Crystal record: AlScTa2O8 (I-4)

AlScTa2O8 was derived from LaScNb2O8 (I-4; itself made from LaNbO4 by substitution) by replacing Nb by Ta, then replacing La by Al.

Method
Structure relaxed by PBE in the program VASP. Relaxed separately: the machine-learned potential MACE-MPA-0.

Computing times, on virtual CPUs of a shared server
Method | k-points | One run
PBE (VASP) | 7×7×7 | 2.9 min on 2 CPUs
MACE-MPA-0 | n/a | under 1 s on 1 CPU
One run is the wall time to compute the 12-atom cell from scratch, at fixed geometry with those k-points, plus any analysis of its bands, orbitals and charges, which differs between methods.

A machine-learned potential finds that this structure, once disturbed, distorts and gains at least 6 meV per atom.

Structure
Tetragonal, I-4 (No. 82), with a = 4.918 Å, c = 10.384 Å
O 8g (0.211, 0.310, 0.0871), 8g (0.273, 0.233, 0.3316)
Sc 2a (0, 0, 0)
Ta 2b (0, 0, 1/2), 2c (0, 1/2, 1/4)
Al 2d (1/2, 0, 1/4)

Sc has 8 O at 2.06 to 2.46 Å; Ta has 8 O at 1.92 to 2.49 Å; Al has 4 O at 1.81 Å.

Properties
Band gap (eV): PBE gives 3.52
Formation energy (eV/atom): PBE gives −2.975, MACE-MPA-0 gives −3.148
Volume per atom (Å³): PBE gives 10.46, MACE-MPA-0 gives 10.51

In PBE the gap is indirect; the valence edge is mainly O p; the conduction edge is mainly Ta d.

Stability
At 0 K, MACE-MPA-0 finds it unstable against strain.